Relaxed structures: SnO2

Biaxial strain was applied to SnO2 in the (001) plane. Positive strain is tensile. The atoms and the rest of the lattice relaxed, so that the only stress is the imposed one.

SnO2 (I41/amd), relaxed in revPBE+D3(BJ) (our DFT code):
{"group": "I4_1/amd", "origin": 2, "cell": {"a": 4.04, "c": 10.254}, "sites": [["O", "8e", 0, 0.25, 0.0791], ["Sn", "4a", 0, 0.25, 0.875]]}

SnO2 (I41/amd), -1.2% biaxial strain in the (001) plane, relaxed in PBEsol (VASP):
{"group": "I4_1/amd", "origin": 2, "cell": {"a": 3.966, "c": 10.413}, "sites": [["O", "8e", 0, 0.25, 0.1737], ["Sn", "4b", 0, 0.25, 0.375]]}

SnO2 (I41/amd), -1.2% biaxial strain in the (001) plane, relaxed in revPBE+D3(BJ) (our DFT code):
{"group": "I4_1/amd", "origin": 2, "cell": {"a": 3.992, "c": 10.403}, "sites": [["O", "8e", 0, 0.25, 0.1725], ["Sn", "4b", 0, 0.25, 0.375]]}

SnO2 (I41/amd), -1.2% biaxial strain in the (001) plane, relaxed in r2SCAN (our DFT code):
{"group": "I4_1/amd", "origin": 2, "cell": {"a": 3.951, "c": 10.353}, "sites": [["O", "8e", 0, 0.25, 0.0771], ["Sn", "4a", 0, 0.25, 0.875]]}

SnO2 (I41/amd), +1.2% biaxial strain in the (001) plane, relaxed in PBEsol (VASP):
{"group": "I4_1/amd", "origin": 2, "cell": {"a": 4.063, "c": 10.131}, "sites": [["O", "8e", 0, 0.25, 0.1707], ["Sn", "4b", 0, 0.25, 0.375]]}

SnO2 (I41/amd), +1.2% biaxial strain in the (001) plane, relaxed in revPBE+D3(BJ) (our DFT code):
{"group": "I4_1/amd", "origin": 2, "cell": {"a": 4.089, "c": 10.119}, "sites": [["O", "8e", 0, 0.25, 0.1694], ["Sn", "4b", 0, 0.25, 0.375]]}

SnO2 (I41/amd), +1.2% biaxial strain in the (001) plane, relaxed in r2SCAN (our DFT code):
{"group": "I4_1/amd", "origin": 2, "cell": {"a": 4.047, "c": 10.074}, "sites": [["O", "8e", 0, 0.25, 0.17], ["Sn", "4b", 0, 0.25, 0.375]]}

SnO2 (I41/amd), +2.4% biaxial strain in the (001) plane, relaxed in PBEsol (VASP):
{"group": "I4_1/amd", "origin": 2, "cell": {"a": 4.111, "c": 10.011}, "sites": [["O", "8e", 0, 0.25, 0.1694], ["Sn", "4b", 0, 0.25, 0.375]]}

SnO2 (I41/amd), +2.4% biaxial strain in the (001) plane, relaxed in revPBE+D3(BJ) (our DFT code):
{"group": "I4_1/amd", "origin": 2, "cell": {"a": 4.137, "c": 9.998}, "sites": [["O", "8e", 0, 0.25, 0.1681], ["Sn", "4b", 0, 0.25, 0.375]]}

SnO2 (I41/amd), +2.4% biaxial strain in the (001) plane, relaxed in r2SCAN (our DFT code):
{"group": "I4_1/amd", "origin": 2, "cell": {"a": 4.095, "c": 9.955}, "sites": [["O", "8e", 0, 0.25, 0.1687], ["Sn", "4b", 0, 0.25, 0.375]]}

SnO2 (I41/amd), +2.4% biaxial strain in the (001) plane, other dimensions held, relaxed in PBEsol (VASP):
{"group": "I4_1/amd", "origin": 2, "cell": {"a": 4.111, "c": 10.264}, "sites": [["O", "8e", 0, 0.25, 0.1724], ["Sn", "4b", 0, 0.25, 0.375]]}

SnO2 (I41/amd), +2.4% biaxial strain in the (001) plane, other dimensions held, relaxed in revPBE+D3(BJ) (our DFT code):
{"group": "I4_1/amd", "origin": 2, "cell": {"a": 4.137, "c": 10.254}, "sites": [["O", "8e", 0, 0.25, 0.1712], ["Sn", "4b", 0, 0.25, 0.375]]}

SnO2 (I41/amd), +2.4% biaxial strain in the (001) plane, other dimensions held, relaxed in r2SCAN (our DFT code):
{"group": "I4_1/amd", "origin": 2, "cell": {"a": 4.095, "c": 10.206}, "sites": [["O", "8e", 0, 0.25, 0.1718], ["Sn", "4b", 0, 0.25, 0.375]]}
